Pd5SnGe (P4/mmm)

The starting structure is a calculated one from the Open Quantum Materials Database.

How was it computed?
We optimised the atoms and lattice with plane-wave r2SCAN in our DFT code, keeping the symmetry. For comparison we relaxed it with the hybrid HSE06 (our DFT code) and PBEsol (our DFT code).

Computing times, on virtual CPUs of a shared Intel Xeon server
Method | k-points | One run
r2SCAN (our DFT code) | 9×9×5 | 63 s on 1 CPU
r2SCAN (VASP) | 9×9×5 | not given
PBEsol (our DFT code) | 9×9×5 | 48 s on 1 CPU
r2SCAN+SOC (our DFT code) | 9×9×5 | 2.1 min on 1 CPU
HISS (our DFT code) | 7×7×4 | 55 s on 4 CPUs
HSE06 (our DFT code) | 7×7×4 | 62 s on 4 CPUs
One run is the wall time to compute the 7-atom cell from scratch, at fixed geometry with those k-points, plus any analysis of its bands, orbitals and charges, which differs between methods.

The resistivity is only the part that phonons cause in a perfect, ordered crystal, by the Boltzmann equation with harmonic phonons and no thermal expansion. In tests, half of 74 compounds measured 1.1 to 2 times r2SCAN's value, or 1.2 to 2.1 times PBEsol's, in part from their defects. A quarter measured more, carbides often several times as much, and a few about a third less than was computed. The mean over directions is the inverse of the mean conductivity, and is near a polycrystal's value. HSE06 tends to make a metal's bands too wide and its moments too large, so a GGA is often nearer to measurement.

What does the calculation predict?
Property | r2SCAN | HSE06 | PBEsol
Formation energy (eV/atom) | −0.530 | −0.713 | −0.556
Volume per atom (Å³) | 16.10 | 16.03 | 15.79
Resistivity from phonons at 300 K (mean over directions), in μΩ cm | n/a | n/a | 11.7
Bulk modulus (GPa) | n/a | n/a | 175

It has no band gap in r2SCAN. It has none in HISS or HSE06 either.

What is known of its stability?
At 0 K, PBEsol finds no imaginary vibration in a supercell of 126 atoms.

Where are the atoms?
data_Pd5SnGe
_symmetry_space_group_name_H-M 'P4/mmm'
_symmetry_Int_Tables_number 123
_cell_length_a 4.016
_cell_length_b 4.016
_cell_length_c 6.99
_cell_angle_alpha 90
_cell_angle_beta 90
_cell_angle_gamma 90
loop_
_atom_site_label
_atom_site_fract_x
_atom_site_fract_y
_atom_site_fract_z
Ge1 0 0 0.5
Pd1 0 0 0
Pd2 0 0.5 0.2871
Sn1 0.5 0.5 0